Cubic ScIrCoSi from first principles

This crystal was derived from ScIrCoSn (F-43m) by replacing Sn by Si.

How was it computed?
Structure relaxed by r2SCAN in the program VASP. Also run on that structure: PBEsol+SOC (VASP). Relaxed separately: PBEsol (VASP).

Computing times, on virtual CPUs of a shared Intel Xeon server
Method | k-points | One run
r2SCAN (VASP) | 11×11×11 | not given
PBEsol (VASP) | 11×11×11 | not given
PBEsol+SOC (VASP) | 11×11×11 | not given
v2-sregTM (VASP) | 11×11×11 | not given
r2SCAN+rVV10 (VASP) | 11×11×11 | not given
RPA@PBEsol (VASP) | n/a | not given
PBEsol+DMFT (w2dynamics) | 18×18×18 | 4.6 min on 8 CPUs
One run is the wall time to compute the 4-atom cell from scratch, at fixed geometry with those k-points, plus any analysis of its bands, orbitals and charges, which differs between methods. The RPA's time for a cell covers about twenty starts of its program, on the primitive cell and several k-meshes, which count as one run. DMFT's k-points and times are for primitive cells, which can have fewer atoms, and one run covers its bands and all the iterations of its loop.

r2SCAN tends to overstate a metal's moments. The density of states is a broadened average over interpolated bands, and can be 20% or more from the value at the Fermi level itself. Bulk ScIrCoSi was computed with parallel spins. At its relaxed geometry under PBEsol, the lower of two antiparallel starts ends within 15 meV per magnetic atom, so the true order is left open. That test may not hold for r2SCAN, which finds much larger moments.

What does the calculation predict?
Property | Method and value
Formation energy (eV/atom) | r2SCAN gives −0.744, PBEsol gives −0.725
Spin moment per atom (μB) | r2SCAN gives 0.25, PBEsol gives 0.25, PBEsol+SOC gives 0.25
Volume per atom (Å³) | r2SCAN gives 13.79, PBEsol gives 13.46
Bulk modulus (GPa) | r2SCAN gives 192, PBEsol gives 206
Density of states at E_F (states/eV per atom) | r2SCAN gives 0.26, PBEsol gives 0.32, PBEsol+SOC gives 0.33
Shear modulus (GPa) | r2SCAN gives 77, PBEsol gives 72

It has no band gap in r2SCAN. Dynamical mean-field theory (PBEsol+DMFT in w2dynamics; U = 7.3 eV and J = 0.88 eV on Co d) describes the paramagnet at 600 K. Such results depend on U and J. The paramagnet is a metal whose quasiparticles are damped, so its mass enhancement is rough. It has a mass enhancement of 2.4 and unscreened d moments of up to 0.7 μB.

What is known of its stability?
At 0 K, PBEsol finds no imaginary vibration at the zone centre. The RPA's numerical error is about 5 meV per atom in a crystal with a clear gap and 15 in one without (40 in a magnetic metal), or at times three times that, so it doesn't resolve smaller differences. Its formation energies count from magnetic elements whose own energies can be 0.1 to 0.2 eV per atom off. In RPA@PBEsol (VASP), at the r2SCAN geometry and so with some strain energy, this crystal's formation energy from the elements is −0.648 eV/atom.

Where are the atoms?
The crystal is cubic (F-43m). Its primitive cell in POSCAR format:
ScIrCoSi
1.0
0 3.0215 3.0215
3.0215 0 3.0215
3.0215 3.0215 0
Sc Co Si Ir
1 1 1 1
Direct
0 0 0
0.75 0.75 0.75
0.5 0.5 0.5
0.25 0.25 0.25